Relaxed structures: Ti2Co

In Ti2Co, one Ti atom in 16 (6-fold site) was replaced by Mg or Bi. All runs used one cell of 24 atoms, in which the atoms and the lattice relaxed.

Ti2Co (Fd-3m), relaxed in vdW-DF2 (VASP):
{"group": "Fd-3m", "origin": 2, "cell": {"a": 11.392}, "sites": [["Co", "32e", 0.0299, 0.0299, 0.2201], ["Ti", "16c", 0, 0, 0], ["Ti", "48f", 0.0606, 0.375, 0.875]]}

Mg substituting for Ti (6-fold site) in Ti2Co (Fd-3m), 1 in 16, relaxed in r2SCAN (our DFT code):
{"group": "R-3m", "cell": {"a": 7.934, "c": 19.219}, "sites": [["Co", "6c", 0, 0, 0.2868], ["Co", "18h", 0.0801, 0.54, 0.2645], ["Mg", "3b", 0, 0, 0.5], ["Ti", "9e", 0, 0.5, 0], ["Ti", "18h", 0.0837, 0.5419, 0.6044], ["Ti", "18h", 0.0847, 0.5424, 0.8537]]}

Mg substituting for Ti (6-fold site) in Ti2Co (Fd-3m), 1 in 16, relaxed in PBEsol (our DFT code):
{"group": "R-3m", "cell": {"a": 7.866, "c": 19.127}, "sites": [["Co", "6c", 0, 0, 0.2869], ["Co", "18h", 0.0809, 0.5405, 0.2646], ["Mg", "3b", 0, 0, 0.5], ["Ti", "9e", 0, 0.5, 0], ["Ti", "18h", 0.0836, 0.5418, 0.6042], ["Ti", "18h", 0.0845, 0.5423, 0.8541]]}

Mg substituting for Ti (6-fold site) in Ti2Co (Fd-3m), 1 in 16, relaxed in vdW-DF2 (VASP):
{"group": "R-3m", "cell": {"a": 8.102, "c": 19.602}, "sites": [["Co", "6c", 0, 0, 0.2819], ["Co", "18h", 0.0718, 0.5359, 0.2628], ["Mg", "3b", 0, 0, 0.5], ["Ti", "9e", 0, 0.5, 0], ["Ti", "18h", 0.0854, 0.5427, 0.6038], ["Ti", "18h", 0.0861, 0.5431, 0.8534]]}

Mg substituting for Ti (6-fold site) in Ti2Co (Fd-3m), 1 in 16, relaxed in HSE06 (our DFT code):
{"group": "R-3m", "cell": {"a": 7.968, "c": 18.954}, "sites": [["Co", "6c", 0, 0, 0.2844], ["Co", "18h", 0.0679, 0.5339, 0.2641], ["Mg", "3b", 0, 0, 0.5], ["Ti", "9e", 0, 0.5, 0], ["Ti", "18h", 0.0859, 0.543, 0.6041], ["Ti", "18h", 0.0876, 0.5438, 0.8535]]}

Bi substituting for Ti (6-fold site) in Ti2Co (Fd-3m), 1 in 16, relaxed in r2SCAN (our DFT code):
{"group": "R-3m", "cell": {"a": 8.006, "c": 19.301}, "sites": [["Bi", "3b", 0, 0, 0.5], ["Co", "6c", 0, 0, 0.282], ["Co", "18h", 0.0696, 0.5348, 0.2656], ["Ti", "9e", 0, 0.5, 0], ["Ti", "18h", 0.0844, 0.5422, 0.605], ["Ti", "18h", 0.0908, 0.5454, 0.8546]]}

Bi substituting for Ti (6-fold site) in Ti2Co (Fd-3m), 1 in 16, relaxed in PBEsol (our DFT code):
{"group": "R-3m", "cell": {"a": 7.944, "c": 19.169}, "sites": [["Bi", "3b", 0, 0, 0.5], ["Co", "6c", 0, 0, 0.2826], ["Co", "18h", 0.0713, 0.5357, 0.2665], ["Ti", "9e", 0, 0.5, 0], ["Ti", "18h", 0.084, 0.542, 0.6049], ["Ti", "18h", 0.0903, 0.5452, 0.8546]]}

Bi substituting for Ti (6-fold site) in Ti2Co (Fd-3m), 1 in 16, relaxed in vdW-DF2 (VASP):
{"group": "R-3m", "cell": {"a": 8.209, "c": 19.649}, "sites": [["Bi", "3b", 0, 0, 0.5], ["Co", "6c", 0, 0, 0.2793], ["Co", "18h", 0.0622, 0.5311, 0.2666], ["Ti", "9e", 0, 0.5, 0], ["Ti", "18h", 0.085, 0.5425, 0.6047], ["Ti", "18h", 0.0934, 0.5467, 0.8539]]}

Bi substituting for Ti (6-fold site) in Ti2Co (Fd-3m), 1 in 16, relaxed in HSE06 (our DFT code):
{"group": "R-3m", "cell": {"a": 7.991, "c": 19.166}, "sites": [["Bi", "3b", 0, 0, 0.5], ["Co", "6c", 0, 0, 0.2802], ["Co", "18h", 0.0659, 0.5329, 0.264], ["Ti", "9e", 0, 0.5, 0], ["Ti", "18h", 0.0867, 0.5433, 0.6045], ["Ti", "18h", 0.0928, 0.5464, 0.8549]]}
